Computed properties of Ag2ZnSnO4 (P-3m1)

This crystal was derived from Cu2ZnSnO4 (P-3m1; itself made from CuInO2 by substitution) by replacing Cu by Ag.

PBEsol: plane-wave DFT (GPAW), gave the structure
MACE-MPA-0: machine-learned potential, relaxed for itself
LDA: plane-wave DFT (VASP), relaxed for itself

Computing times, on virtual CPUs of a shared server
Method | k-points | One run
PBEsol (GPAW) | 12×12×3 | 2.4 min on 8 CPUs
LDA (VASP) | 12×12×3 | not given
MACE-MPA-0 | n/a | under 1 s on 1 CPU
One run is the wall time to compute the 8-atom cell from scratch, at fixed geometry with those k-points, plus any analysis of its bands, orbitals and charges, which differs between methods.

The density of states is a broadened average over interpolated bands, and can be 20% or more from the value at the Fermi level itself.

data_Ag2ZnSnO4
_symmetry_space_group_name_H-M 'P-3m1'
_symmetry_Int_Tables_number 164
_cell_length_a 3.19
_cell_length_b 3.19
_cell_length_c 12.558
_cell_angle_alpha 90
_cell_angle_beta 90
_cell_angle_gamma 120
loop_
_atom_site_label
_atom_site_fract_x
_atom_site_fract_y
_atom_site_fract_z
O1 0.3333 0.6667 0.0861
O2 0.3333 0.6667 0.4212
Ag1 0.3333 0.6667 0.2618
Zn1 0 0 0.5
Sn1 0 0 0

Method | Formation energy (eV/atom) | Volume per atom (Å³) | Bulk modulus (GPa) | Density of states at E_F (states/eV per atom)
PBEsol | −0.775 | 13.84 | n/a | 0.54
MACE-MPA-0 | −0.885 | 14.52 | 96 | n/a
LDA | n/a | 13.43 | n/a | 0.54

It has no band gap in PBEsol.

At 0 K, MACE-MPA-0 finds no imaginary vibration in a supercell of 32 atoms.